NbRuRhPt (Pmmm)

This crystal was built from MoRuRhPt (Pmmm) by replacing Mo by Nb.

We optimised the atoms and lattice with plane-wave r2SCAN, keeping the symmetry. For comparison we relaxed it with the hybrid HSE06.

Computing times, on virtual CPUs of a shared AMD EPYC server
Method | k-points | One run
r2SCAN | 11×11×10 | 76 s on 1 CPU
r2SCAN+SOC | 11×11×10 | 95 s on 2 CPUs
HSE06 | 9×9×8 | 59 s on 4 CPUs
One run is the wall time to compute the 4-atom cell from scratch, at fixed geometry with those k-points, plus any analysis of its bands, orbitals and charges, which differs between methods.

The plasma energy is the unscreened one, from the bands' slopes on the Fermi surface, which was sampled on a fine grid of its own, and not on the k-mesh. It is not the plasmon's energy, which is shifted by transitions between bands. Among metals that have been measured, Drude fits to optical data mostly come within 10% of such values for simple and noble metals. They are up to about 40% lower for transition metals and their compounds, and lower still for strongly correlated ones. The mean over directions is a root mean square. Spin-orbit coupling can matter with Pt: in tests on metals with 5d elements, it lowered the plasma energy by 5% typically and 17% at most. The resistivity is only the part that phonons cause in a perfect, ordered crystal, by the Boltzmann equation with harmonic phonons and no thermal expansion. In tests, half of 74 compounds measured 1.1 to 2 times r2SCAN's value, or 1.2 to 2.1 times PBEsol's, in part from their defects. A quarter measured more, carbides often several times as much, and a few about a third less than was computed. Spin-orbit coupling is left out, and can matter with Pt: in tests with Ta, W, Re, Ir and Pt, leaving it out put the resistivity 4 to 36% low. The mean over directions is the inverse of the mean conductivity, and is near a polycrystal's value. HSE06 tends to make a metal's bands too wide and its moments too large, so a GGA is often nearer to measurement.

The crystal is orthorhombic (Pmmm). Its primitive cell in POSCAR format:
NbRuRhPt
1.0
3.8152 0 0
0 3.8825 0
0 0 3.9868
Nb Ru Rh Pt
1 1 1 1
Direct
0 0 0
0.5 0.5 0
0.5 0 0.5
0 0.5 0.5

At 0 K, r2SCAN finds no imaginary vibration in a supercell of 192 atoms.

Property | r2SCAN | HSE06
Formation energy (eV/atom) | −0.556 | −0.666
Volume per atom (Å³) | 14.76 | 14.53
Resistivity from phonons at 300 K (mean over directions), in μΩ cm | 9.8 | n/a
Drude plasma energy (mean over directions), in eV | 5.46 | n/a

It has no band gap in r2SCAN, and the states at the Fermi level are mainly Ru d and Rh d. It has none in HSE06 either.